Relaxed structures: YTaPt2

In YTaPt2, every Ta atom was replaced by Zr, Nb or Mo. Each began in the structure of YTaPt2, and the atoms and the lattice relaxed within its symmetry.

YZrPt2 (Amm2), held on the lattice of YTaPt2, relaxed in PBEsol (GPAW):
{"group": "Amm2", "cell": {"a": 4.321, "b": 3.365, "c": 10.311}, "sites": [["Pt", "2a", 0, 0, 0.9112], ["Pt", "2b", 0.5, 0, 0.0916], ["Y", "2b", 0.5, 0, 0.3568], ["Zr", "2a", 0, 0, 0.6404]]}
